Zn3Cd2S3Se2 (Immm)

Zn3Cd2S3Se2 was built from Cd5S3Se2 (Immm; itself made from CdS by substitution) by replacing 60% of the Cd by Zn in an ordered pattern.

Method
VASP relaxed the cell in r2SCAN, with PBE PAW potentials (S, Zn, Se, Cd), a 450 eV cutoff, Gaussian smearing of 0.1 eV. That geometry also served for MS-B86bl (VASP). A copy was also relaxed with PBEsol (GPAW) and the machine-learned potential MACE-MPA-0.

Computing times, on virtual CPUs of a shared AMD EPYC server
Method | k-points | One run
r2SCAN (VASP) | 8×8×8 | not given
r2SCAN (GPAW) | 8×8×8 | 27 min on 8 CPUs
PBEsol (GPAW) | 8×8×8 | 8.5 min on 8 CPUs
MS-B86bl (VASP) | 8×8×8 | not given
MACE-MPA-0 | n/a | under 1 s on 1 CPU
One run is the wall time to compute the 10-atom cell from scratch, at fixed geometry with those k-points, plus any analysis of its bands, orbitals and charges, which differs between methods.

A machine-learned potential finds that this structure, once disturbed, distorts and gains at least 133 meV per atom. The formation energy's elemental references include the S8 molecule. MS-B86bl is a meta-GGA “made simple”, meant for molecules on metals. The density of states is a broadened average over interpolated bands, and can be 20% or more from the value at the Fermi level itself.

Structure
data_Zn3Cd2S3Se2
_symmetry_space_group_name_H-M 'Immm'
_symmetry_Int_Tables_number 71
_cell_length_a 3.757
_cell_length_b 5.34
_cell_length_c 18.898
_cell_angle_alpha 90
_cell_angle_beta 90
_cell_angle_gamma 90
loop_
_atom_site_label
_atom_site_fract_x
_atom_site_fract_y
_atom_site_fract_z
S1 0 0.5 0
S2 0.5 0 0.0958
Se1 0 0.5 0.2082
Zn1 0 0 0
Cd1 0 0 0.4006
Zn2 0 0 0.1934

Properties
Formation energy (eV/atom): r2SCAN gives −0.597, PBEsol gives −0.474, MACE-MPA-0 gives −0.445
Volume per atom (Å³): r2SCAN gives 18.96, PBEsol gives 18.33, MACE-MPA-0 gives 19.42
Density of states within 0.4 eV of E_F (states/eV per atom): r2SCAN gives 0.14, PBEsol gives 0.22, MS-B86bl gives 0.19

It has no band gap in r2SCAN.

Stability
At 0 K, MACE-MPA-0 finds it unstable, with imaginary vibration at the zone centre (down to 120i cm⁻¹).